Relaxed structures: HfSiC2

In HfSiC2, every Hf atom was replaced by V or Zr. Each began in the structure of HfSiC2, and the atoms and the lattice relaxed within its symmetry.

VSiC2 (Pm), held on the lattice of HfSiC2, relaxed in PBEsol (VASP):
{"group": "Pm", "cell": {"a": 5.492, "b": 3.192, "c": 13.157, "beta": 92.92}, "sites": [["C", "1a", 0.0081, 0, 0.6771], ["C", "1a", 0.1112, 0, 0.0518], ["C", "1a", 0.1822, 0, 0.4514], ["C", "1a", 0.7069, 0, 0.8542], ["C", "1a", 0.8073, 0, 0.2505], ["C", "1b", 0.216, 0.5, 0.8529], ["C", "1b", 0.3066, 0.5, 0.2507], ["C", "1b", 0.4978, 0.5, 0.6686], ["C", "1b", 0.5966, 0.5, 0.0528], ["C", "1b", 0.6829, 0.5, 0.452], ["Si", "1a", 0.1338, 0, 0.2003], ["Si", "1a", 0.8449, 0, 0.4016], ["Si", "1b", 0.2583, 0.5, 0.9964], ["Si", "1b", 0.3451, 0.5, 0.4015], ["Si", "1b", 0.6328, 0.5, 0.2014], ["V", "1a", 0.3535, 0, 0.7675], ["V", "1a", 0.6755, 0, 0.6019], ["V", "1a", 0.7591, 0, 0.9949], ["V", "1b", 0.164, 0.5, 0.5992], ["V", "1b", 0.8841, 0.5, 0.7731]]}
